Trigonal Cu2Cr3SbO8 from first principles

The starting structure is that of Li2Mn3SbO8 (C2/m), with Mn replaced by Cr, and Li replaced by Cu.

Method
VASP relaxed the atoms and the lattice in PBE+U, with PBE PAW potentials (O, Cr_pv, Cu, Sb), a 520 eV cutoff, Gaussian smearing of 0.05 eV, U = 3.7 eV on Cr d and 5×5×2 k-points along the computed cell's own vectors. r2SCAN was run once at that geometry, with no U, from the same starting spins. Its potential for Cr has the 3p shell in the core. The spins are collinear and spin–orbit coupling is left out, so no moment has an orbital part. An atom's moment is the part within a sphere round it, so the atoms' moments needn't add up to the cell's. In a test, such moments on V to Ni lay typically 0.2 to 0.4 μB from measured ordered moments. In a test, a search of spin orders like the one below ended with antiparallel spins for three in four known antiferromagnets, and with parallel ones for seven in eight ferromagnets.

Computing times, on virtual CPUs of a shared server
Method | k-points | Work | Runs | Total CPU time
PBE+U (VASP) | 5×5×2 | 1 cell of 28 atoms, relaxed | 9 | 6 h
r2SCAN (VASP) | 5×5×2 | 1 cell of 28 atoms, fixed geometry | 1 | 6 h
A total includes any relaxation, mostly from another method's geometry, and further runs for band edges, spin states, other properties or references, whose cells and meshes can differ.

In a metal, r2SCAN tends to overstate moments. The PBE+U formation energy is against the pure elements, each relaxed by the same method but with no U on Cr. It includes the fitted corrections of Wang et al. (2021) that the Materials Project uses: −0.687 eV for each O and −1.999 eV for each Cr. In a test on known compounds, such values lay typically 0.05 eV per atom from measured enthalpies, and over 0.18 in one case of ten. It doesn't show whether the crystal is stable against other compounds.

Structure
The crystal is trigonal (R-3m). Its 28-atom cell in fractional coordinates:
a, b, c = 6.077, 6.077, 10.692 Å; α, β, γ = 73.49°, 73.49°, 60°
O 0.3662 0.3662 0.4015
O 0.1338 0.1338 0.0985
O 0.6437 0.6437 0.1199
O 0.6437 0.0926 0.1199
O 0.0926 0.6437 0.1199
O 0.4074 0.8563 0.3801
O 0.8563 0.4074 0.3801
O 0.8563 0.8563 0.3801
O 0.8662 0.8662 0.9015
O 0.6338 0.6338 0.5985
O 0.1437 0.1437 0.6199
O 0.1437 0.5926 0.6199
O 0.5926 0.1437 0.6199
O 0.9074 0.3563 0.8801
O 0.3563 0.9074 0.8801
O 0.3563 0.3563 0.8801
Cr 0.5 0 0
Cr 0 0.5 0
Cr 0 0 0
Cr 0 0.5 0.5
Cr 0.5 0 0.5
Cr 0.5 0.5 0.5
Cu 0.4325 0.4325 0.2024
Cu 0.0675 0.0675 0.2976
Cu 0.9325 0.9325 0.7024
Cu 0.5675 0.5675 0.7976
Sb 0.75 0.75 0.25
Sb 0.25 0.25 0.75

Spin moments in μB, in the same order of atoms:
PBE+U: 0.04 −0.04 −0.04 −0.04 −0.04 0.04 0.04 0.04 −0.04 0.04 0.04 0.04 0.04 −0.04 −0.04 −0.04 3.02 3.02 3.02 −3.02 −3.02 −3.02 −0.04 0.04 0.04 −0.04 0.00 0.00
r2SCAN: 0.00 0.00 −0.03 −0.03 −0.03 0.03 0.03 0.03 0.00 0.00 0.03 0.03 0.03 −0.03 −0.03 −0.03 2.94 2.94 2.94 −2.94 −2.94 −2.94 −0.04 0.04 0.04 −0.04 0.00 0.00

Results
Net spin moment of the 28-atom cell: PBE+U gives 0.00 μB, r2SCAN gives 0.00 μB
Formation energy: PBE+U gives −1.836 eV/atom
Volume: PBE+U gives 11.53 Å³ per atom

In PBE+U the state given has antiparallel spins that cancel, and no gap or one of under 0.1 eV. Its spins started with sizes of 4 μB on Cr. The cell was doubled to hold this order. The crystal was first relaxed from a start with parallel spins, and two other patterns of signs were then tried at that geometry. The lower lay 2 meV per atom of Cr below the first state, so it was relaxed in its turn and is the one given. The first had parallel spins, with a net moment of 17.96 μB for this cell. So small a difference leaves the true order open. The relaxation kept the symmetry of the atoms and their starting spins. Any distortions of under 0.02 Å were then averaged out. The crystal started in the space group C2/m and ended in R-3m. That change may belong to this one state at 0 K, and need not be seen in a sample.